Magnetic moments of CaMnSb2 (P4/nmm)

The starting structure is Materials Project mp-21131.

Method
VASP relaxed the atoms and the lattice in PBE, with PBE PAW potentials (Ca_pv, Mn_pv, Sb), a 520 eV cutoff, Gaussian smearing of 0.1 eV and 1×6×6 k-points along the computed cell's own vectors. The spins are collinear and spin–orbit coupling is left out, so no moment has an orbital part. An atom's moment is the part within a sphere round it, so the atoms' moments needn't add up to the cell's. In a test, such moments on V to Ni lay typically 0.2 to 0.4 μB from measured ordered moments. In a test, a search of spin orders like the one below ended with antiparallel spins for three in four known antiferromagnets, and with parallel ones for seven in eight ferromagnets.

Computing times, on virtual CPUs of a shared server
Method | k-points | Work | Runs | Total CPU time
PBE (VASP) | 1×6×6 | 1 cell of 16 atoms, relaxed | 16 | 5.2 h
A total includes any relaxation, mostly from another method's geometry, and further runs for band edges, spin states, other properties or references, whose cells and meshes can differ.

The PBE formation energy is against the pure elements, each relaxed by the same method, and has no fitted corrections. In a test on known compounds, such values lay typically 0.05 eV per atom from measured enthalpies, and over 0.18 in one case of ten. It doesn't show whether the crystal is stable against other compounds.

Results
Property | Method and value
Net spin moment of the 16-atom cell | PBE gives 0.00 μB
Formation energy | PBE gives −0.476 eV/atom
Volume | PBE gives 25.48 Å³ per atom

In PBE the state given has antiparallel spins that cancel, and no gap or one of under 0.1 eV. Its spins started with sizes of 4 μB on Mn. The crystal was first relaxed from a start with parallel spins, and two other patterns of signs were then tried at that geometry. The lower lay 244 meV per atom of Mn below the first state, so it was relaxed in its turn and is the one given. The first had parallel spins, with a net moment of 13.70 μB for this cell. An order that wasn't tried may lie lower. The relaxation kept the symmetry of the atoms and their starting spins. Any distortions of under 0.02 Å were then averaged out. The crystal started in the space group Pnma and ended in P4/nmm. That change may belong to this one state at 0 K, and need not be seen in a sample.

Structure
The crystal is tetragonal (P4/nmm). Its 16-atom cell in extended XYZ format, in Å:
16
Lattice="21.7024 0 0 0 4.3345 0 0 0 4.3345" pbc="T T T"
Ca 2.525 1.084 3.251
Ca 19.177 3.251 1.084
Ca 8.326 3.251 1.084
Ca 13.377 1.084 3.251
Mn 5.426 1.084 1.084
Mn 16.277 3.251 3.251
Mn 5.426 3.251 3.251
Mn 16.277 1.084 1.084
Sb 0 1.084 1.084
Sb 0 3.251 3.251
Sb 10.851 3.251 3.251
Sb 10.851 1.084 1.084
Sb 7.067 1.084 3.251
Sb 14.635 3.251 1.084
Sb 3.784 3.251 1.084
Sb 17.918 1.084 3.251

Spin moments in μB, in the same order of atoms:
PBE: 0.00 0.00 0.00 0.00 3.62 3.62 −3.62 −3.62 0.00 0.00 0.00 0.00 0.00 0.00 0.00 0.00